Monoclinic Sc2Y2O3S3 from first principles

This crystal was derived from La2Y2O3S3 (Pm; itself made from La2O3 by substitution) by replacing La by Sc.

VASP relaxed the cell in PBE, with PBE PAW potentials (O, S, Sc_sv, Y_sv), a 520 eV cutoff, Gaussian smearing of 0.02 eV. That geometry also served for the hybrid HSE06 (Quantum ESPRESSO). A copy was also relaxed with the machine-learned potential SevenNet-l3i5.

Computing times, on virtual CPUs of a shared server
Method | k-points | One run
PBE (VASP) | 4×6×3 | not given
HSE06 (Quantum ESPRESSO) | 2×4×2 | 9.5 min on 16 CPUs
SevenNet-l3i5 | n/a | under 1 s on 1 CPU
One run is the wall time to compute the 10-atom cell from scratch, at fixed geometry with those k-points, plus any analysis of its bands, orbitals and charges, which differs between methods.

The formation energy's elemental references include the S8 molecule.

The crystal is monoclinic (Pm). Its primitive cell in extended XYZ format, in Å:
10
Lattice="-0.7458 0 -6.4117 0 -3.7504 0 -7.294 0 0.0756" pbc="T T T"
O -6.103 -1.875 -3.695
O -5.11 0 -2.142
O -3.147 0 -4.108
S -7.779 0 -6.126
S -1.382 -1.875 -2.35
S -3.702 -1.875 -0.107
Y -5.418 0 -4.498
Y -2.08 -1.875 -4.937
Sc -6.054 -1.875 -1.699
Sc -3.071 0 -1.982

Property | Method and value
Band gap (eV) | PBE gives 2.12, HSE06 gives 3.17
Formation energy (eV/atom) | PBE gives −2.744, SevenNet-l3i5 gives −2.742
Volume per atom (Å³) | PBE gives 17.56, SevenNet-l3i5 gives 17.55
Bulk modulus (GPa) | SevenNet-l3i5 gives 76
Harmonic-mean electron mass (m_e) | PBE gives 1.221
Harmonic-mean hole mass (m_e) | PBE gives 1.74

In PBE the gap is indirect; the valence edge is mainly S p.

At 0 K, SevenNet-l3i5 finds no imaginary vibration in a supercell of 40 atoms.